Relaxed structures: Ga3AlSb4

In Ga3AlSb4, one Ga atom in 12 (site 1 of 2) was replaced by Zn, Cd or In. All runs used one cell of 32 atoms, in which the atoms and the lattice relaxed.

Ga3AlSb4 (P-4m2), relaxed in r2SCAN+SOC:
{"group": "P-4m2", "cell": {"a": 4.35, "c": 12.261}, "sites": [["Al", "1d", 0, 0, 0.5], ["Ga", "1a", 0, 0, 0], ["Ga", "2f", 0.5, 0.5, 0.249], ["Sb", "2g", 0, 0.5, 0.1245], ["Sb", "2g", 0, 0.5, 0.626]]}

Ga3AlSb4 (P-4m2), relaxed in HSE06:
{"group": "P-4m2", "cell": {"a": 4.348, "c": 12.292}, "sites": [["Al", "1d", 0, 0, 0.5], ["Ga", "1a", 0, 0, 0], ["Ga", "2f", 0.5, 0.5, 0.2493], ["Sb", "2g", 0, 0.5, 0.1247], ["Sb", "2g", 0, 0.5, 0.6257]]}

Zn substituting for Ga (site 1 of 2) in Ga3AlSb4 (P-4m2), 1 in 12, relaxed in r2SCAN:
{"group": "I-4m2", "cell": {"a": 8.661, "c": 24.66}, "sites": [["Al", "2c", 0, 0.5, 0.25], ["Al", "2d", 0, 0.5, 0.75], ["Al", "4e", 0, 0, 0.249], ["Ga", "2b", 0, 0, 0.5], ["Ga", "4f", 0, 0.5, 0.0015], ["Ga", "16j", 0.2482, 0.2517, 0.124], ["Sb", "8i", 0, 0.2465, 0.0616], ["Sb", "8i", 0, 0.2487, 0.3126], ["Sb", "8i", 0, 0.2509, 0.562], ["Sb", "8i", 0, 0.2509, 0.8138], ["Zn", "2a", 0, 0, 0]]}

Zn substituting for Ga (site 1 of 2) in Ga3AlSb4 (P-4m2), 1 in 12, relaxed in PBEsol:
{"group": "I-4m2", "cell": {"a": 8.63, "c": 24.557}, "sites": [["Al", "2c", 0, 0.5, 0.25], ["Al", "2d", 0, 0.5, 0.75], ["Al", "4e", 0, 0, 0.2489], ["Ga", "2b", 0, 0, 0.5], ["Ga", "4f", 0, 0.5, 0.0016], ["Ga", "16j", 0.2481, 0.2517, 0.1239], ["Sb", "8i", 0, 0.2458, 0.0614], ["Sb", "8i", 0, 0.2486, 0.3127], ["Sb", "8i", 0, 0.251, 0.814], ["Sb", "8i", 0, 0.251, 0.5619], ["Zn", "2a", 0, 0, 0]]}

Zn substituting for Ga (site 1 of 2) in Ga3AlSb4 (P-4m2), 1 in 12, relaxed in r2SCAN+SOC:
{"group": "I-4m2", "cell": {"a": 8.667, "c": 24.629}, "sites": [["Al", "2c", 0, 0.5, 0.25], ["Al", "2d", 0, 0.5, 0.75], ["Al", "4e", 0, 0, 0.249], ["Ga", "2b", 0, 0, 0.5], ["Ga", "4f", 0, 0.5, 0.0016], ["Ga", "16j", 0.2482, 0.2516, 0.124], ["Sb", "8i", 0, 0.2465, 0.0616], ["Sb", "8i", 0, 0.2487, 0.3126], ["Sb", "8i", 0, 0.2508, 0.8137], ["Sb", "8i", 0, 0.2509, 0.562], ["Zn", "2a", 0, 0, 0]]}

Zn substituting for Ga (site 1 of 2) in Ga3AlSb4 (P-4m2), 1 in 12, relaxed in HSE06:
{"group": "I-4m2", "cell": {"a": 8.671, "c": 24.67}, "sites": [["Al", "2c", 0, 0.5, 0.25], ["Al", "2d", 0, 0.5, 0.75], ["Al", "4e", 0, 0, 0.2488], ["Ga", "2b", 0, 0, 0.5], ["Ga", "4f", 0, 0.5, 0.0015], ["Ga", "16j", 0.2482, 0.2516, 0.3758], ["Sb", "8i", 0, 0.2473, 0.062], ["Sb", "8i", 0, 0.2485, 0.3123], ["Sb", "8i", 0, 0.2508, 0.562], ["Sb", "8i", 0, 0.251, 0.8136], ["Zn", "2a", 0, 0, 0]]}

Cd substituting for Ga (site 1 of 2) in Ga3AlSb4 (P-4m2), 1 in 12, relaxed in r2SCAN:
{"group": "I-4m2", "cell": {"a": 8.696, "c": 24.779}, "sites": [["Al", "2c", 0, 0.5, 0.25], ["Al", "2d", 0, 0.5, 0.75], ["Al", "4e", 0, 0, 0.2468], ["Cd", "2a", 0, 0, 0], ["Ga", "2b", 0, 0, 0.5], ["Ga", "4f", 0, 0.5, 0.0008], ["Ga", "16j", 0.2459, 0.2485, 0.3748], ["Sb", "8i", 0, 0.2458, 0.3108], ["Sb", "8i", 0, 0.2499, 0.5619], ["Sb", "8i", 0, 0.2524, 0.8143], ["Sb", "8i", 0, 0.2574, 0.0655]]}

Cd substituting for Ga (site 1 of 2) in Ga3AlSb4 (P-4m2), 1 in 12, relaxed in PBEsol:
{"group": "I-4m2", "cell": {"a": 8.663, "c": 24.673}, "sites": [["Al", "2c", 0, 0.5, 0.25], ["Al", "2d", 0, 0.5, 0.75], ["Al", "4e", 0, 0, 0.2466], ["Cd", "2a", 0, 0, 0], ["Ga", "2b", 0, 0, 0.5], ["Ga", "4f", 0, 0.5, 0.0009], ["Ga", "16j", 0.2457, 0.2485, 0.3749], ["Sb", "8i", 0, 0.2457, 0.3109], ["Sb", "8i", 0, 0.25, 0.5618], ["Sb", "8i", 0, 0.2526, 0.8145], ["Sb", "8i", 0, 0.2565, 0.0652]]}

Cd substituting for Ga (site 1 of 2) in Ga3AlSb4 (P-4m2), 1 in 12, relaxed in r2SCAN+SOC:
{"group": "I-4m2", "cell": {"a": 8.698, "c": 24.765}, "sites": [["Al", "2c", 0, 0.5, 0.25], ["Al", "2d", 0, 0.5, 0.75], ["Al", "4e", 0, 0, 0.2469], ["Cd", "2a", 0, 0, 0], ["Ga", "2b", 0, 0, 0.5], ["Ga", "4f", 0, 0.5, 0.001], ["Ga", "16j", 0.246, 0.2485, 0.3749], ["Sb", "8i", 0, 0.2459, 0.3108], ["Sb", "8i", 0, 0.25, 0.5619], ["Sb", "8i", 0, 0.2524, 0.8142], ["Sb", "8i", 0, 0.2572, 0.0654]]}

Cd substituting for Ga (site 1 of 2) in Ga3AlSb4 (P-4m2), 1 in 12, relaxed in HSE06:
{"group": "I-4m2", "cell": {"a": 8.682, "c": 24.902}, "sites": [["Al", "2c", 0, 0.5, 0.25], ["Al", "2d", 0, 0.5, 0.75], ["Al", "4e", 0, 0, 0.2468], ["Cd", "2a", 0, 0, 0], ["Ga", "2b", 0, 0, 0.5], ["Ga", "4f", 0, 0.5, 0.0003], ["Ga", "16j", 0.2459, 0.2482, 0.3745], ["Sb", "8i", 0, 0.2458, 0.3105], ["Sb", "8i", 0, 0.2496, 0.562], ["Sb", "8i", 0, 0.2525, 0.814], ["Sb", "8i", 0, 0.258, 0.0659]]}

In substituting for Ga (site 1 of 2) in Ga3AlSb4 (P-4m2), 1 in 12, relaxed in r2SCAN:
{"group": "I-4m2", "cell": {"a": 8.738, "c": 24.621}, "sites": [["Al", "2c", 0, 0.5, 0.25], ["Al", "2d", 0, 0.5, 0.75], ["Al", "4e", 0, 0, 0.2478], ["Ga", "2b", 0, 0, 0.5], ["Ga", "4f", 0, 0.5, 0.0003], ["Ga", "16j", 0.2472, 0.2474, 0.6255], ["In", "2a", 0, 0, 0], ["Sb", "8i", 0, 0.247, 0.3113], ["Sb", "8i", 0, 0.2497, 0.562], ["Sb", "8i", 0, 0.2516, 0.8137], ["Sb", "8i", 0, 0.2601, 0.0657]]}

In substituting for Ga (site 1 of 2) in Ga3AlSb4 (P-4m2), 1 in 12, relaxed in PBEsol:
{"group": "I-4m2", "cell": {"a": 8.71, "c": 24.506}, "sites": [["Al", "2c", 0, 0.5, 0.25], ["Al", "2d", 0, 0.5, 0.75], ["Al", "4e", 0, 0, 0.2477], ["Ga", "2b", 0, 0, 0.5], ["Ga", "4f", 0, 0.5, 0.0002], ["Ga", "16j", 0.2471, 0.2474, 0.6254], ["In", "2a", 0, 0, 0], ["Sb", "8i", 0, 0.247, 0.3114], ["Sb", "8i", 0, 0.2496, 0.5619], ["Sb", "8i", 0, 0.2517, 0.8138], ["Sb", "8i", 0, 0.26, 0.0656]]}

In substituting for Ga (site 1 of 2) in Ga3AlSb4 (P-4m2), 1 in 12, relaxed in r2SCAN+SOC:
{"group": "I-4m2", "cell": {"a": 8.737, "c": 24.623}, "sites": [["Al", "2c", 0, 0.5, 0.25], ["Al", "2d", 0, 0.5, 0.75], ["Al", "4e", 0, 0, 0.2479], ["Ga", "2b", 0, 0, 0.5], ["Ga", "4f", 0, 0.5, 0.0003], ["Ga", "16j", 0.2472, 0.2474, 0.6255], ["In", "2a", 0, 0, 0], ["Sb", "8i", 0, 0.247, 0.3113], ["Sb", "8i", 0, 0.2497, 0.562], ["Sb", "8i", 0, 0.2516, 0.8136], ["Sb", "8i", 0, 0.26, 0.0656]]}

In substituting for Ga (site 1 of 2) in Ga3AlSb4 (P-4m2), 1 in 12, relaxed in HSE06:
{"group": "I-4m2", "cell": {"a": 8.732, "c": 24.682}, "sites": [["Al", "2c", 0, 0.5, 0.25], ["Al", "2d", 0, 0.5, 0.75], ["Al", "4e", 0, 0, 0.248], ["Ga", "2b", 0, 0, 0.5], ["Ga", "4f", 0, 0.5, 0.0002], ["Ga", "16j", 0.2473, 0.2475, 0.6256], ["In", "2a", 0, 0, 0], ["Sb", "8i", 0, 0.2472, 0.3112], ["Sb", "8i", 0, 0.2497, 0.5621], ["Sb", "8i", 0, 0.2515, 0.8135], ["Sb", "8i", 0, 0.2597, 0.0656]]}
